Crystal record: FeCuBi2O6 (R3)

The starting structure is a calculated one, made by putting other elements into a structure from the Materials Project or the Crystallography Open Database and relaxing it with the learned potential PET-OMat.

We optimised the atoms and lattice with plane-wave PBEsol in VASP, keeping the symmetry. For comparison we relaxed it with the machine-learned potential PET-OMat-S.

Computing times, on virtual CPUs of a shared Intel Xeon server
Method | k-points | One run
PBEsol (VASP) | 8×8×8 | 3 min on 6 CPUs
LMBJ (VASP) | 8×8×8 | 13 min on 8 CPUs
r2SCAN (VASP) | 8×8×8 | 39 min on 12 CPUs
HLE17 (VASP) | 8×8×8 | 45 min on 12 CPUs
HSE06 (VASP) | 4×4×4 | 47 min on 16 CPUs
PET-OMat-S | n/a | under 1 s on 1 CPU
One run is the wall time to compute the 10-atom cell from scratch, at fixed geometry with those k-points, plus any analysis of its bands, orbitals and charges, which differs between methods.

Spin-orbit coupling is left out of the properties listed below, though the crystal holds Bi. Bulk FeCuBi2O6 was computed with parallel spins. At its relaxed geometry under PBEsol, one antiparallel start ends about 20 meV per magnetic atom lower, so the moment, gap and stability given are not the ground state's.

The crystal is trigonal (R3). Its primitive cell in POSCAR format:
FeCuBi2O6
1.0
2.7501 1.5877 4.4336
-2.7501 1.5877 4.4336
0 -3.1755 4.4336
O Fe Cu Bi
6 1 1 2
Direct
0.5731 0.9448 0.0985
0.9448 0.0985 0.5731
0.0985 0.5731 0.9448
0.4774 0.0409 0.6117
0.0409 0.6117 0.4774
0.6117 0.4774 0.0409
0.7802 0.7802 0.7802
0.2724 0.2724 0.2724
0.0062 0.0062 0.0062
0.5046 0.5046 0.5046

At 0 K, PET-OMat-S finds no imaginary vibration in a supercell of 80 atoms.

Property | Method and value
Band gap (eV) | PBEsol gives 0.02
Formation energy (eV/atom) | PBEsol gives −1.156
Spin moment per atom (μB) | PBEsol gives 0.30
Volume per atom (Å³) | PBEsol gives 11.62, PET-OMat-S gives 12.48

The PBEsol gap is so narrow that the bands may be crossed or inverted. PBEsol+DMFT in the program w2dynamics has no result, as its moments came out too far above those with which the cell was relaxed.